Relaxed structures: LuVO4

In LuVO4, one V atom in 4 was replaced by Ir or Bi. All runs used one cell of 24 atoms, in which the atoms and the lattice relaxed.

Ir substituting for V in LuVO4 (C2/c), 1 in 4, spin-polarized, relaxed in r2SCAN (VASP):
24
Lattice="3.444 -5.4402 0.0612 3.444 5.4402 0.0612 0.2372 0 7.3454" pbc="T T T"
O 4.008 2.243 0.564
O 4.381 -0.348 0.683
Lu 2.613 -4.024 0.964
Ir 2.613 0.963 0.964
O 0.845 -0.348 1.245
O 4.662 -3.198 1.426
O 2.323 -2.234 2.422
O 3.168 0.548 2.719
Lu 4.396 -1.401 2.836
V 0.956 -1.266 2.799
O 5.883 0.413 3.16
O 3.022 3.24 3.186
O 4.086 -3.217 4.306
O 1.326 -0.49 4.288
Lu 2.731 1.422 4.637
V 6.175 1.224 4.698
O 4.136 -0.49 4.985
O 4.821 2.223 5.029
O 2.441 3.24 6.088
O 6.468 0.413 6.236
V 4.506 -1.266 6.475
Lu 4.511 4.039 6.498
O 2.294 0.548 6.555
O 3.139 -2.234 6.852

Ir substituting for V in LuVO4 (C2/c), 1 in 4, spin-polarized, relaxed in PBEsol (VASP):
24
Lattice="3.4135 -5.4008 0.0674 3.4135 5.4008 0.0674 0.2481 0 7.3509" pbc="T T T"
O 3.974 2.236 0.566
O 4.322 -0.333 0.705
Lu 2.591 -3.986 0.969
Ir 2.591 0.945 0.969
O 0.86 -0.333 1.234
O 4.622 -3.165 1.44
O 2.291 -2.214 2.431
O 3.139 0.548 2.732
Lu 4.352 -1.399 2.836
V 0.935 -1.232 2.811
O 5.853 0.391 3.148
O 2.993 3.207 3.201
O 4.049 -3.201 4.314
O 1.31 -0.478 4.316
Lu 2.715 1.409 4.645
V 6.129 1.181 4.712
O 4.121 -0.478 4.974
O 4.795 2.2 5.043
O 2.438 3.207 6.089
O 6.405 0.391 6.276
V 4.496 -1.232 6.479
Lu 4.492 4.002 6.521
O 2.292 0.548 6.557
O 3.14 -2.214 6.859

Bi substituting for V in LuVO4 (C2/c), 1 in 4, relaxed in r2SCAN (VASP):
24
Lattice="3.5834 -5.5016 -0.0247 3.5834 5.5016 -0.0247 0.0636 0 7.1899" pbc="T T T"
O 4.353 2.374 0.436
O 4.741 -0.414 0.544
Bi 2.695 1.357 0.88
Lu 6.279 1.371 0.856
O 0.65 -0.414 1.217
O 4.622 -3.128 1.3
O 2.373 -2.266 2.348
O 3.158 0.407 2.57
V 0.938 -1.376 2.66
Lu 4.505 -1.382 2.728
O 3.06 3.201 2.938
O 5.966 0.467 3.003
O 4.181 -3.243 4.13
O 1.248 -0.513 4.111
Lu 2.727 1.398 4.475
V 6.311 1.362 4.45
O 4.206 -0.513 4.84
O 4.857 2.258 4.795
O 6.655 0.467 5.898
O 2.395 3.201 6.012
Lu 4.533 4.12 6.198
V 4.517 -1.376 6.291
O 2.297 0.407 6.38
O 3.082 -2.266 6.602

Bi substituting for V in LuVO4 (C2/c), 1 in 4, relaxed in PBEsol (VASP) (doubtful: it relaxed to a cell whose proportions differ from the given one's by over 8%):
24
Lattice="3.5724 -5.4738 -0.0265 3.5724 5.4738 -0.0265 0.0596 0 7.1561" pbc="T T T"
O 4.351 2.375 0.439
O 4.72 -0.403 0.546
Lu 6.259 1.363 0.848
Bi 2.687 1.354 0.875
O 0.654 -0.403 1.203
O 4.595 -3.098 1.284
O 2.375 -2.262 2.34
V 0.938 -1.372 2.641
O 3.143 0.393 2.568
Lu 4.494 -1.374 2.715
O 3.046 3.179 2.913
O 5.946 0.461 2.982
O 4.174 -3.224 4.11
O 1.239 -0.508 4.092
V 6.289 1.36 4.426
Lu 2.717 1.391 4.453
O 4.194 -0.508 4.813
O 4.832 2.25 4.769
O 6.632 0.461 5.87
O 2.387 3.179 5.992
Lu 4.512 4.1 6.164
V 4.495 -1.372 6.264
O 2.29 0.393 6.337
O 3.058 -2.262 6.566
